Relaxed structures: Sb2S3

One point defect at a time was put into a sheet of Sb2S3: Sb-on-S antisite (2-fold site); Sb vacancy (3-fold site). The perfect cell has 30 atoms. Its lattice was held, and the atoms relaxed.

A neutral Sb-on-S antisite (2-fold site) in a sheet of Sb2S3, 30-atom cell, spin-polarized, relaxed in r2SCAN (VASP):
30
Lattice="11.3651 0 0 0 11.4262 0 0 0 17.7604" pbc="T T F"
S 3.488 0.952 6.442
S 3.476 4.765 6.462
S 3.476 8.565 6.462
Sb 5.222 2.853 7.17
Sb 5.214 6.665 7.169
Sb 5.222 10.477 7.17
S 0.605 2.859 7.365
S 0.597 6.665 7.357
S 0.605 10.471 7.365
S 7.024 0.952 8.25
S 6.979 4.761 8.261
S 6.979 8.57 8.261
Sb 1.9 0.952 8.396
Sb 1.902 4.771 8.414
Sb 1.902 8.56 8.414
Sb 9.557 6.665 9.324
S 4.241 2.832 9.388
Sb 9.625 2.923 9.375
S 4.254 6.665 9.409
Sb 9.625 10.407 9.375
S 4.241 10.499 9.388
Sb 6.158 0.952 10.513
Sb 6.106 4.759 10.518
S 10.747 4.839 10.508
S 10.747 8.491 10.508
Sb 6.106 8.572 10.518
Sb 11.038 0.952 10.934
S 7.83 2.855 11.238
S 7.781 6.665 11.215
S 7.83 10.475 11.238

A neutral Sb-on-S antisite (2-fold site) in a sheet of Sb2S3, 30-atom cell, spin-polarized, relaxed in PBEsol (VASP):
30
Lattice="10.7389 0 0 0 11.4228 0 0 0 17.7604" pbc="T T F"
S 3.298 0.952 6.362
S 3.285 4.768 6.39
S 3.285 8.558 6.39
Sb 4.941 2.845 7.167
Sb 4.952 6.663 7.178
Sb 4.941 10.482 7.167
S 0.478 2.856 7.326
S 0.448 6.663 7.315
S 0.478 10.471 7.326
S 6.75 0.952 8.32
S 6.707 4.749 8.33
S 6.707 8.577 8.33
Sb 1.764 0.952 8.436
Sb 1.757 4.769 8.434
Sb 1.757 8.557 8.434
Sb 9.036 6.663 9.242
Sb 9.117 2.887 9.308
Sb 9.117 10.439 9.308
S 3.858 2.808 9.359
S 3.912 6.663 9.395
S 3.858 10.518 9.359
S 10.239 4.828 10.454
S 10.239 8.499 10.454
Sb 5.824 0.952 10.57
Sb 5.776 4.754 10.569
Sb 5.776 8.572 10.569
Sb 10.551 0.952 10.898
S 7.433 2.844 11.347
S 7.369 6.663 11.323
S 7.433 10.483 11.347

A neutral Sb vacancy (3-fold site) in a sheet of Sb2S3, 30-atom cell, spin-polarized, relaxed in r2SCAN (VASP):
29
Lattice="11.3651 0 0 0 11.4262 0 0 0 17.7604" pbc="T T F"
S 3.397 0.92 6.315
S 3.563 8.503 6.384
S 3.439 4.957 6.619
S 0.258 6.506 7.106
S 0.63 10.435 7.094
S 0.431 2.727 7.189
Sb 5.127 10.594 7.301
Sb 4.965 2.916 7.428
Sb 5.226 6.673 7.357
Sb 1.81 0.917 8.217
Sb 1.447 4.642 8.311
Sb 1.978 8.677 8.275
S 6.644 1.002 8.547
S 6.701 4.611 8.512
S 6.938 8.726 8.464
Sb 9.91 6.643 9
S 3.586 10.584 9.257
Sb 9.909 10.729 9.335
S 3.375 2.667 9.364
S 4.222 6.853 9.623
S 10.803 8.599 10.248
S 0.472 0.605 10.281
S 11.219 5.05 10.286
Sb 6.019 8.318 10.648
Sb 6.222 4.558 10.914
Sb 6.66 0.953 11.03
S 8.033 2.957 11.371
S 8.49 10.827 11.433
S 7.576 6.535 11.465
